Magnetic moments of TbLa3V8As8 (P4/mmm)

The starting structure is that of PrLa3Co8P8 (P4/mmm), with Pr replaced by Tb, Co replaced by V, and P replaced by As.

VASP relaxed the atoms and the lattice in PBE, with PBE PAW potentials (V_pv, As, La, Tb_3), a 520 eV cutoff, Gaussian smearing of 0.1 eV and 7×7×1 k-points along the computed cell's own vectors. The spins are collinear and spin–orbit coupling is left out, so no moment has an orbital part. An atom's moment is the part within a sphere round it, so the atoms' moments needn't add up to the cell's.

Computing times, on virtual CPUs of a shared server
Method | k-points | Work | Runs | Total CPU time
PBE (VASP) | 7×7×1 | 1 cell of 20 atoms, relaxed | 5 | 6.3 h
A total includes any relaxation, mostly from another method's geometry, and further runs for band edges, spin states, other properties or references, whose cells and meshes can differ.

The 4f electrons of Tb are frozen in the core, as in Tb³⁺, so no computed moment includes theirs. By Hund's rules the free ion has 9 μB, from spin and orbit together, and a crystal's field can lower that. The PBE formation energy is against the pure elements, each relaxed by the same method, and has no fitted corrections. In a test on known compounds, such values lay typically 0.05 eV per atom from measured enthalpies, and over 0.18 in one case of ten. It doesn't show whether the crystal is stable against other compounds.

The crystal is tetragonal, P4/mmm (No. 123), with a = 3.812 Å, c = 26.027 Å. These and the sites are of the conventional cell, and the computed one has 20 atoms.

Element | Site | Position | Spin moment in PBE, without the 4f electrons of Tb (μB)
V | 4i | 0, 1/2, 0.1195 | 0.00
V | 4i | 0, 1/2, 0.3733 | 0.00
As | 2h | 1/2, 1/2, 0.1825 | 0.00
As | 2g | 0, 0, 0.4362 | 0.00
As | 2h | 1/2, 1/2, 0.3104 | 0.00
As | 2g | 0, 0, 0.0571 | 0.00
La | 2g | 0, 0, 0.2466 | 0.00
La | 1d | 1/2, 1/2, 1/2 | 0.00
Tb | 1c | 1/2, 1/2, 0 | 0.00

Property | Method and value
Net spin moment of the 20-atom cell, without the 4f electrons of Tb | PBE gives 0.00 μB
Formation energy | PBE gives −0.792 eV/atom
Volume | PBE gives 18.91 Å³ per atom

In PBE the state given has no atom with a moment of 0.1 μB or more, and no gap or one of under 0.1 eV. Its spins started with sizes of 2.5 μB on V. The crystal was first relaxed from a start with parallel spins, and two other patterns of signs were then tried at that geometry. Both ended with much the same moments as the first. An order that wasn't tried may lie lower. The relaxation kept the symmetry of the atoms and their starting spins. Any distortions of under 0.02 Å were then averaged out.